Relaxed structures: Pd2Ag7

In Pd2Ag7, one Ag atom in 21 (next to 10 Ag and 2 Pd) was replaced by Mg, In or Au. All runs used one cell of 27 atoms, in which the atoms and the lattice relaxed.

Pd2Ag7 (P-31m), relaxed in SG4 (VASP):
{"group": "P-31m", "cell": {"a": 4.919, "c": 6.906}, "sites": [["Ag", "1a", 0, 0, 0], ["Ag", "6k", 0, 0.335, 0.3302], ["Pd", "2c", "1/3", "2/3", 0]]}

Mg substituting for Ag (next to 10 Ag and 2 Pd) in Pd2Ag7 (P-31m), 1 in 21, relaxed in r2SCAN (our DFT code):
27
Lattice="4.9954 0 6.9414 -2.4918 4.3247 6.9373 -2.4918 -4.3247 6.9373" pbc="T T T"
Ag 0.841 -1.439 4.638
Ag 3.305 0 4.629
Ag 0.841 1.439 4.638
Ag -1.656 -2.874 4.652
Ag -1.67 0 4.652
Ag -1.656 2.874 4.652
Pd -2.491 -1.444 6.948
Pd 2.492 -1.44 6.939
Ag 0 0 6.943
Ag 4.972 0 6.93
Pd -2.491 1.444 6.948
Pd 2.492 1.44 6.939
Pd -0.006 -2.885 6.963
Pd -0.006 2.885 6.963
Ag 1.671 -2.873 9.236
Ag -0.83 -1.449 9.241
Ag -3.311 0 9.239
Ag 1.68 0 9.231
Ag -0.83 1.449 9.241
Ag 1.671 2.873 9.236
Ag 0.842 -1.449 11.595
Ag -1.666 0 11.602
Ag 0.842 1.449 11.595
Ag 0.009 0 13.886
Mg -3.278 0 16.045
Ag 1.678 -2.883 16.168
Ag 1.678 2.883 16.168

Mg substituting for Ag (next to 10 Ag and 2 Pd) in Pd2Ag7 (P-31m), 1 in 21, relaxed in PBEsol (our DFT code):
27
Lattice="4.9319 0 6.8849 -2.4637 4.2691 6.8834 -2.4637 -4.2691 6.8834" pbc="T T T"
Ag -1.638 -2.839 4.613
Ag 0.827 -1.423 4.603
Ag -1.65 0 4.613
Ag 3.268 0 4.595
Ag 0.827 1.423 4.603
Ag -1.638 2.839 4.613
Pd -0.005 -2.846 6.902
Pd -2.462 -1.426 6.893
Pd 2.462 -1.422 6.883
Ag -0.001 0 6.887
Ag 4.915 0 6.876
Pd -2.462 1.426 6.893
Pd 2.462 1.422 6.883
Pd -0.005 2.846 6.902
Ag 1.647 -2.837 9.163
Ag -0.823 -1.429 9.168
Ag -3.276 0 9.167
Ag 1.654 0 9.16
Ag -0.823 1.429 9.168
Ag 1.647 2.837 9.163
Ag 0.828 -1.43 11.5
Ag -1.649 0 11.505
Ag 0.828 1.43 11.5
Ag 0.003 0 13.775
Mg -3.252 0 15.944
Ag 1.649 -2.845 16.042
Ag 1.649 2.845 16.042

Mg substituting for Ag (next to 10 Ag and 2 Pd) in Pd2Ag7 (P-31m), 1 in 21, relaxed in SG4 (VASP):
27
Lattice="4.9288 0 6.8891 -2.4625 4.2687 6.8878 -2.4625 -4.2687 6.8878" pbc="T T T"
Ag -1.638 -2.838 4.616
Ag 0.826 -1.423 4.606
Ag -1.65 0 4.616
Ag 3.267 0 4.597
Ag 0.826 1.423 4.606
Ag -1.638 2.838 4.616
Pd -0.005 -2.846 6.906
Pd -2.461 -1.426 6.897
Pd 2.46 -1.422 6.888
Ag -0.001 0 6.891
Ag 4.911 0 6.88
Pd -2.461 1.426 6.897
Pd 2.46 1.422 6.888
Pd -0.005 2.846 6.906
Ag 1.647 -2.836 9.168
Ag -0.822 -1.428 9.174
Ag -3.274 0 9.172
Ag 1.654 0 9.166
Ag -0.822 1.428 9.174
Ag 1.647 2.836 9.168
Ag 0.826 -1.43 11.507
Ag -1.649 0 11.513
Ag 0.826 1.43 11.507
Ag 0.002 0 13.784
Mg -3.251 0 15.957
Ag 1.648 -2.844 16.052
Ag 1.648 2.844 16.052

In substituting for Ag (next to 10 Ag and 2 Pd) in Pd2Ag7 (P-31m), 1 in 21, relaxed in r2SCAN (our DFT code):
27
Lattice="5.0298 0 6.9622 -2.4774 4.3478 6.9357 -2.4774 -4.3478 6.9357" pbc="T T T"
Ag 3.339 0 4.649
Ag -1.644 -2.884 4.653
Ag -1.644 2.884 4.653
Pd 2.517 -1.445 6.947
Ag 0.022 0 6.942
Ag 4.983 0 6.931
Pd 2.517 1.445 6.947
Pd 0.021 -2.883 6.96
Pd 0.021 2.883 6.96
Ag -3.293 0 9.241
Ag 1.714 0 9.241
Ag 1.728 -2.874 9.252
Ag -0.805 -1.428 9.252
Ag -0.805 1.428 9.252
Ag 1.728 2.874 9.252
Ag -1.622 -2.893 11.583
Ag 0.884 -1.449 11.61
Ag -1.637 0 11.613
Ag 3.363 0 11.612
Ag 0.884 1.449 11.61
Ag -1.622 2.893 11.583
Pd 2.548 -1.442 13.904
Ag 0.056 0 13.898
Pd 2.548 1.442 13.904
In -3.242 0 16.073
Ag 1.717 -2.887 16.184
Ag 1.717 2.887 16.184

In substituting for Ag (next to 10 Ag and 2 Pd) in Pd2Ag7 (P-31m), 1 in 21, relaxed in PBEsol (our DFT code):
27
Lattice="4.9608 0 6.899 -2.4553 4.2877 6.8814 -2.4553 -4.2877 6.8814" pbc="T T T"
Ag -1.631 -2.847 4.614
Ag 3.295 0 4.609
Ag -1.631 2.847 4.614
Pd 0.016 -2.844 6.898
Pd 2.48 -1.426 6.888
Ag 0.014 0 6.885
Ag 4.921 0 6.871
Pd 2.48 1.426 6.888
Pd 0.016 2.844 6.898
Ag 1.694 -2.837 9.175
Ag -0.806 -1.41 9.176
Ag -3.265 0 9.168
Ag 1.68 0 9.167
Ag -0.806 1.41 9.176
Ag 1.694 2.837 9.175
Ag -1.617 -2.853 11.49
Ag 0.858 -1.431 11.509
Ag -1.629 0 11.513
Ag 3.312 0 11.51
Ag 0.858 1.431 11.509
Ag -1.617 2.853 11.49
Pd 2.502 -1.424 13.786
Ag 0.038 0 13.782
Pd 2.502 1.424 13.786
In -3.227 0 15.96
Ag 1.676 -2.848 16.052
Ag 1.676 2.848 16.052

In substituting for Ag (next to 10 Ag and 2 Pd) in Pd2Ag7 (P-31m), 1 in 21, relaxed in SG4 (VASP):
27
Lattice="4.9575 0 6.905 -2.454 4.286 6.8876 -2.454 -4.286 6.8876" pbc="T T T"
Ag -1.63 -2.846 4.618
Ag 3.294 0 4.614
Ag -1.63 2.846 4.618
Pd 0.015 -2.843 6.903
Pd 2.479 -1.425 6.895
Ag 0.014 0 6.891
Ag 4.919 0 6.877
Pd 2.479 1.425 6.895
Pd 0.015 2.843 6.903
Ag 1.692 -2.836 9.183
Ag -0.805 -1.41 9.183
Ag -3.263 0 9.175
Ag 1.678 0 9.175
Ag -0.805 1.41 9.183
Ag 1.692 2.836 9.183
Ag -1.617 -2.851 11.5
Ag 0.857 -1.43 11.52
Ag -1.629 0 11.523
Ag 3.309 0 11.52
Ag 0.857 1.43 11.52
Ag -1.617 2.851 11.5
Pd 2.5 -1.424 13.798
Ag 0.037 0 13.794
Pd 2.5 1.424 13.798
In -3.227 0 15.977
Ag 1.675 -2.847 16.065
Ag 1.675 2.847 16.065

Au substituting for Ag (next to 10 Ag and 2 Pd) in Pd2Ag7 (P-31m), 1 in 21, relaxed in r2SCAN (our DFT code):
27
Lattice="4.9858 0 6.9698 -2.4887 4.3155 6.9669 -2.4887 -4.3155 6.9669" pbc="T T T"
Ag -1.655 -2.868 4.671
Ag 3.318 0 4.672
Ag -1.655 2.868 4.671
Pd 0.002 -2.877 6.968
Pd 2.493 -1.439 6.968
Ag 0.003 0 6.966
Ag 4.98 0 6.965
Pd 2.493 1.439 6.968
Pd 0.002 2.877 6.968
Ag 1.666 -2.866 9.267
Ag -0.831 -1.441 9.266
Ag -3.309 0 9.266
Ag 1.674 0 9.266
Ag -0.831 1.441 9.266
Ag 1.666 2.866 9.267
Ag -1.652 -2.868 11.637
Ag 0.841 -1.443 11.641
Ag -1.665 0 11.639
Ag 3.315 0 11.641
Ag 0.841 1.443 11.641
Ag -1.652 2.868 11.637
Pd 2.494 -1.434 13.935
Ag 0.007 0 13.936
Pd 2.494 1.434 13.935
Ag 1.661 -2.868 16.233
Au -3.304 0 16.231
Ag 1.661 2.868 16.233

Au substituting for Ag (next to 10 Ag and 2 Pd) in Pd2Ag7 (P-31m), 1 in 21, relaxed in PBEsol (our DFT code):
27
Lattice="4.9246 0 6.9059 -2.4581 4.263 6.9029 -2.4581 -4.263 6.9029" pbc="T T T"
Ag -1.635 -2.833 4.625
Ag 3.277 0 4.625
Ag -1.635 2.833 4.625
Pd 0.002 -2.841 6.904
Pd 2.463 -1.422 6.903
Ag 0.002 0 6.902
Ag 4.919 0 6.901
Pd 2.463 1.422 6.903
Pd 0.002 2.841 6.904
Ag 1.646 -2.832 9.185
Ag -0.82 -1.423 9.184
Ag -3.269 0 9.184
Ag 1.653 0 9.184
Ag -0.82 1.423 9.184
Ag 1.646 2.832 9.185
Ag -1.632 -2.834 11.527
Ag 0.83 -1.426 11.531
Ag -1.644 0 11.53
Ag 3.276 0 11.531
Ag 0.83 1.426 11.531
Ag -1.632 2.834 11.527
Pd 2.464 -1.417 13.808
Ag 0.006 0 13.808
Pd 2.464 1.417 13.808
Ag 1.642 -2.834 16.088
Au -3.263 0 16.083
Ag 1.642 2.834 16.088

Au substituting for Ag (next to 10 Ag and 2 Pd) in Pd2Ag7 (P-31m), 1 in 21, relaxed in SG4 (VASP):
27
Lattice="4.9222 0 6.9087 -2.4566 4.261 6.9055 -2.4566 -4.261 6.9055" pbc="T T T"
Ag -1.634 -2.832 4.626
Ag 3.276 0 4.626
Ag -1.634 2.832 4.626
Pd 0.002 -2.84 6.907
Pd 2.462 -1.421 6.906
Ag 0.003 0 6.905
Ag 4.917 0 6.904
Pd 2.462 1.421 6.906
Pd 0.002 2.84 6.907
Ag 1.645 -2.831 9.189
Ag -0.819 -1.423 9.188
Ag -3.267 0 9.187
Ag 1.652 0 9.188
Ag -0.819 1.423 9.188
Ag 1.645 2.831 9.189
Ag -1.631 -2.833 11.53
Ag 0.83 -1.425 11.535
Ag -1.642 0 11.534
Ag 3.275 0 11.535
Ag 0.83 1.425 11.535
Ag -1.631 2.833 11.53
Pd 2.463 -1.417 13.813
Ag 0.007 0 13.813
Pd 2.463 1.417 13.813
Ag 1.642 -2.833 16.094
Au -3.261 0 16.089
Ag 1.642 2.833 16.094
